Relaxed structures: BaTiO3

Biaxial strain was applied to BaTiO3 in the (001) plane. Positive strain is tensile. The atoms and the rest of the lattice relaxed, so that the only stress is the imposed one.

BaTiO3 (Amm2), +1% biaxial strain in the (001) plane, relaxed in PBEsol (VASP):
{"group": "Amm2", "cell": {"a": 3.994, "b": 5.711, "c": 5.645}, "sites": [["Ba", "2a", 0, 0, 0.0035], ["O", "2a", 0, 0, 0.4891], ["O", "4e", 0.5, 0.2453, 0.7357], ["Ti", "2b", 0.5, 0, 0.516]]}

BaTiO3 (Amm2), +2% biaxial strain in the (001) plane, relaxed in PBEsol (VASP):
{"group": "Amm2", "cell": {"a": 4.034, "b": 5.768, "c": 5.618}, "sites": [["Ba", "2a", 0, 0, 0.0037], ["O", "2a", 0, 0, 0.4896], ["O", "4e", 0.5, 0.2445, 0.735], ["Ti", "2b", 0.5, 0, 0.5167]]}

BaTiO3 (Amm2), +3% biaxial strain in the (001) plane, relaxed in PBEsol (VASP):
{"group": "Amm2", "cell": {"a": 4.073, "b": 5.824, "c": 5.598}, "sites": [["Ba", "2a", 0, 0, 0.0042], ["O", "2a", 0, 0, 0.4897], ["O", "4e", 0.5, 0.2432, 0.734], ["Ti", "2b", 0.5, 0, 0.5181]]}

BaTiO3 (Amm2), +3% biaxial strain in the (001) plane, other dimensions held, relaxed in PBEsol (VASP):
{"group": "Amm2", "cell": {"a": 4.073, "b": 5.824, "c": 5.672}, "sites": [["Ba", "2a", 0, 0, 0.0058], ["O", "2a", 0, 0, 0.4885], ["O", "4e", 0.5, 0.2423, 0.7325], ["Ti", "2b", 0.5, 0, 0.5206]]}
